Relaxed structures: Cd2Zn6S7Se

Biaxial strain was applied to Cd2Zn6S7Se in the (0001) plane. Positive strain is tensile. Indices refer to the conventional cell of the ordered crystal (P3m1). The atoms and the rest of the lattice relaxed, so that the only stress is the imposed one.

Cd2Zn6S7Se (P3m1), -1.6% biaxial strain in the (0001) plane, relaxed in PBEsol (Quantum ESPRESSO) (doubtful):
{"group": "P3m1", "cell": {"a": 3.817, "c": 25.913}, "sites": [["Cd", "1a", 0, 0, 0.9938], ["Cd", "1b", "1/3", "2/3", 0.1325], ["S", "1a", 0, 0, 0.412], ["S", "1b", "1/3", "2/3", 0.0367], ["S", "1b", "1/3", "2/3", 0.2933], ["S", "1b", "1/3", "2/3", 0.6495], ["S", "1c", "2/3", "1/3", 0.1751], ["S", "1c", "2/3", "1/3", 0.5307], ["S", "1c", "2/3", "1/3", 0.7686], ["Se", "1a", 0, 0, 0.8935], ["Zn", "1a", 0, 0, 0.5013], ["Zn", "1b", "1/3", "2/3", 0.3825], ["Zn", "1b", "1/3", "2/3", 0.7389], ["Zn", "1c", "2/3", "1/3", 0.264], ["Zn", "1c", "2/3", "1/3", 0.6199], ["Zn", "1c", "2/3", "1/3", 0.8574]]}

Cd2Zn6S7Se (P3m1), -0.8% biaxial strain in the (0001) plane, relaxed in PBEsol (Quantum ESPRESSO) (doubtful):
{"group": "P3m1", "cell": {"a": 3.848, "c": 25.768}, "sites": [["Cd", "1a", 0, 0, 0.9943], ["Cd", "1b", "1/3", "2/3", 0.133], ["S", "1a", 0, 0, 0.4118], ["S", "1b", "1/3", "2/3", 0.0364], ["S", "1b", "1/3", "2/3", 0.2931], ["S", "1b", "1/3", "2/3", 0.649], ["S", "1c", "2/3", "1/3", 0.1747], ["S", "1c", "2/3", "1/3", 0.5304], ["S", "1c", "2/3", "1/3", 0.7682], ["Se", "1a", 0, 0, 0.8932], ["Zn", "1a", 0, 0, 0.5016], ["Zn", "1b", "1/3", "2/3", 0.3829], ["Zn", "1b", "1/3", "2/3", 0.739], ["Zn", "1c", "2/3", "1/3", 0.2643], ["Zn", "1c", "2/3", "1/3", 0.6201], ["Zn", "1c", "2/3", "1/3", 0.8576]]}

Cd2Zn6S7Se (P3m1), +0.8% biaxial strain in the (0001) plane, relaxed in PBEsol (Quantum ESPRESSO) (doubtful):
{"group": "P3m1", "cell": {"a": 3.91, "c": 25.492}, "sites": [["Cd", "1a", 0, 0, 0.9953], ["Cd", "1b", "1/3", "2/3", 0.1336], ["S", "1a", 0, 0, 0.411], ["S", "1b", "1/3", "2/3", 0.0356], ["S", "1b", "1/3", "2/3", 0.2921], ["S", "1b", "1/3", "2/3", 0.6487], ["S", "1c", "2/3", "1/3", 0.1735], ["S", "1c", "2/3", "1/3", 0.5299], ["S", "1c", "2/3", "1/3", 0.768], ["Se", "1a", 0, 0, 0.8928], ["Zn", "1a", 0, 0, 0.5021], ["Zn", "1b", "1/3", "2/3", 0.3831], ["Zn", "1b", "1/3", "2/3", 0.74], ["Zn", "1c", "2/3", "1/3", 0.2643], ["Zn", "1c", "2/3", "1/3", 0.6209], ["Zn", "1c", "2/3", "1/3", 0.8587]]}

Cd2Zn6S7Se (P3m1), +1.6% biaxial strain in the (0001) plane, relaxed in PBEsol (Quantum ESPRESSO) (doubtful):
{"group": "P3m1", "cell": {"a": 3.941, "c": 25.366}, "sites": [["Cd", "1a", 0, 0, 0.9959], ["Cd", "1b", "1/3", "2/3", 0.134], ["S", "1a", 0, 0, 0.4107], ["S", "1b", "1/3", "2/3", 0.0353], ["S", "1b", "1/3", "2/3", 0.2917], ["S", "1b", "1/3", "2/3", 0.6485], ["S", "1c", "2/3", "1/3", 0.173], ["S", "1c", "2/3", "1/3", 0.5296], ["S", "1c", "2/3", "1/3", 0.7679], ["Se", "1a", 0, 0, 0.8928], ["Zn", "1a", 0, 0, 0.5023], ["Zn", "1b", "1/3", "2/3", 0.3832], ["Zn", "1b", "1/3", "2/3", 0.7402], ["Zn", "1c", "2/3", "1/3", 0.2643], ["Zn", "1c", "2/3", "1/3", 0.6212], ["Zn", "1c", "2/3", "1/3", 0.8592]]}

Cd2Zn6S7Se (P3m1), +1.6% biaxial strain in the (0001) plane, other dimensions held, relaxed in PBEsol (Quantum ESPRESSO) (doubtful):
{"group": "P3m1", "cell": {"a": 3.941, "c": 25.636}, "sites": [["Cd", "1a", 0, 0, 0.9957], ["Cd", "1b", "1/3", "2/3", 0.1337], ["S", "1a", 0, 0, 0.4108], ["S", "1b", "1/3", "2/3", 0.0356], ["S", "1b", "1/3", "2/3", 0.2919], ["S", "1b", "1/3", "2/3", 0.6489], ["S", "1c", "2/3", "1/3", 0.1732], ["S", "1c", "2/3", "1/3", 0.5299], ["S", "1c", "2/3", "1/3", 0.7682], ["Se", "1a", 0, 0, 0.893], ["Zn", "1a", 0, 0, 0.5019], ["Zn", "1b", "1/3", "2/3", 0.3829], ["Zn", "1b", "1/3", "2/3", 0.7401], ["Zn", "1c", "2/3", "1/3", 0.264], ["Zn", "1c", "2/3", "1/3", 0.6209], ["Zn", "1c", "2/3", "1/3", 0.859]]}
